Relaxed structures: SrSb2O6

In SrSb2O6, every Sb atom was replaced by As or Bi. Each began in the structure of SrSb2O6, and the atoms and the lattice relaxed within its symmetry.

SrAs2O6 (P-31m), relaxed in PBE (Quantum ESPRESSO):
{"group": "P-31m", "cell": {"a": 4.974, "c": 5.499}, "sites": [["As", "2d", "1/3", "2/3", 0.5], ["O", "6k", 0, 0.383, 0.3062], ["Sr", "1a", 0, 0, 0]]}

SrAs2O6 (P-31m), held on the lattice of SrSb2O6, relaxed in PBEsol (VASP):
{"group": "P-31m", "cell": {"a": 5.304, "c": 5.378}, "sites": [["As", "2d", "1/3", "2/3", 0.5], ["O", "6k", 0, 0.3928, 0.3052], ["Sr", "1a", 0, 0, 0]]}

SrAs2O6 (P-31m), held on the lattice of SrSb2O6, relaxed in PBE (Quantum ESPRESSO):
{"group": "P-31m", "cell": {"a": 5.365, "c": 5.451}, "sites": [["As", "2d", "1/3", "2/3", 0.5], ["O", "6k", 0, 0.3924, 0.305], ["Sr", "1a", 0, 0, 0]]}
